Relaxed structures: SiC

A uniaxial stress strained SiC along [1-100]. Positive strain is tensile. The atoms and the rest of the lattice relaxed, so that the only stress is the imposed one.

SiC (R3m), +1.2% uniaxial strain along [1-100], relaxed in PBEsol (Quantum ESPRESSO):
{"group": "Cm", "cell": {"a": 5.395, "b": 3.07, "c": 22.71, "beta": 94.51}, "sites": [["C", "2a", 0.0278, 0.5, 0.5834], ["C", "2a", 0.0863, 0, 0.2497], ["C", "2a", 0.1014, 0.5, 0.8056], ["C", "2a", 0.175, 0.5, 0.0278], ["C", "2a", 0.2335, 0, 0.6942], ["C", "2a", 0.322, 0.5, 0.4719], ["C", "2a", 0.3807, 0, 0.1388], ["C", "2a", 0.4542, 0, 0.3611], ["C", "2a", 0.4691, 0.5, 0.9164], ["Si", "2a", 0.0564, 0.5, 0.6668], ["Si", "2a", 0.113, 0, 0.3334], ["Si", "2a", 0.1281, 0.5, 0.8891], ["Si", "2a", 0.2036, 0.5, 0.1113], ["Si", "2a", 0.2601, 0, 0.7779], ["Si", "2a", 0.3507, 0.5, 0.5556], ["Si", "2a", 0.4092, 0, 0.2223], ["Si", "2a", 0.4809, 0, 0.4445], ["Si", "2a", 0.4979, 0.5, 0.0001]]}

SiC (R3m), +2.4% uniaxial strain along [1-100], relaxed in PBEsol (Quantum ESPRESSO):
{"group": "Cm", "cell": {"a": 5.459, "b": 3.063, "c": 22.686, "beta": 94.54}, "sites": [["C", "2a", 0.0279, 0.5, 0.5833], ["C", "2a", 0.089, 0, 0.2496], ["C", "2a", 0.101, 0.5, 0.8056], ["C", "2a", 0.1742, 0.5, 0.0278], ["C", "2a", 0.2353, 0, 0.6941], ["C", "2a", 0.3201, 0.5, 0.4719], ["C", "2a", 0.3816, 0, 0.1387], ["C", "2a", 0.4546, 0, 0.361], ["C", "2a", 0.4665, 0.5, 0.9164], ["Si", "2a", 0.0573, 0.5, 0.6669], ["Si", "2a", 0.1146, 0, 0.3334], ["Si", "2a", 0.1266, 0.5, 0.8891], ["Si", "2a", 0.2036, 0.5, 0.1114], ["Si", "2a", 0.2609, 0, 0.778], ["Si", "2a", 0.3498, 0.5, 0.5557], ["Si", "2a", 0.4109, 0, 0.2223], ["Si", "2a", 0.4803, 0, 0.4446], ["Si", "2a", 0.4961, 0.5, 0.0002]]}

SiC (R3m), +3.6% uniaxial strain along [1-100], relaxed in PBEsol (Quantum ESPRESSO):
{"group": "Cm", "cell": {"a": 5.523, "b": 3.057, "c": 22.662, "beta": 94.58}, "sites": [["C", "2a", 0.0279, 0.5, 0.5832], ["C", "2a", 0.0914, 0, 0.2495], ["C", "2a", 0.1006, 0.5, 0.8055], ["C", "2a", 0.1734, 0.5, 0.0277], ["C", "2a", 0.237, 0, 0.694], ["C", "2a", 0.3185, 0.5, 0.4718], ["C", "2a", 0.3824, 0, 0.1387], ["C", "2a", 0.455, 0, 0.361], ["C", "2a", 0.4641, 0.5, 0.9163], ["Si", "2a", 0.058, 0.5, 0.6669], ["Si", "2a", 0.1159, 0, 0.3335], ["Si", "2a", 0.1252, 0.5, 0.8892], ["Si", "2a", 0.2036, 0.5, 0.1115], ["Si", "2a", 0.2615, 0, 0.778], ["Si", "2a", 0.349, 0.5, 0.5558], ["Si", "2a", 0.4124, 0, 0.2224], ["Si", "2a", 0.4797, 0, 0.4447], ["Si", "2a", 0.4945, 0.5, 0.0003]]}

SiC (R3m), +3.6% uniaxial strain along [1-100], other dimensions held, relaxed in PBEsol (Quantum ESPRESSO):
{"group": "Cm", "cell": {"a": 5.523, "b": 3.078, "c": 22.738, "beta": 94.64}, "sites": [["C", "2a", 0.0278, 0.5, 0.5832], ["C", "2a", 0.09, 0, 0.2495], ["C", "2a", 0.1008, 0.5, 0.8055], ["C", "2a", 0.1738, 0.5, 0.0277], ["C", "2a", 0.236, 0, 0.6941], ["C", "2a", 0.3195, 0.5, 0.4718], ["C", "2a", 0.3819, 0, 0.1387], ["C", "2a", 0.4548, 0, 0.361], ["C", "2a", 0.4655, 0.5, 0.9163], ["Si", "2a", 0.0576, 0.5, 0.6669], ["Si", "2a", 0.115, 0, 0.3335], ["Si", "2a", 0.1259, 0.5, 0.8892], ["Si", "2a", 0.2036, 0.5, 0.1114], ["Si", "2a", 0.261, 0, 0.778], ["Si", "2a", 0.3495, 0.5, 0.5558], ["Si", "2a", 0.4116, 0, 0.2224], ["Si", "2a", 0.4799, 0, 0.4447], ["Si", "2a", 0.4955, 0.5, 0.0003]]}
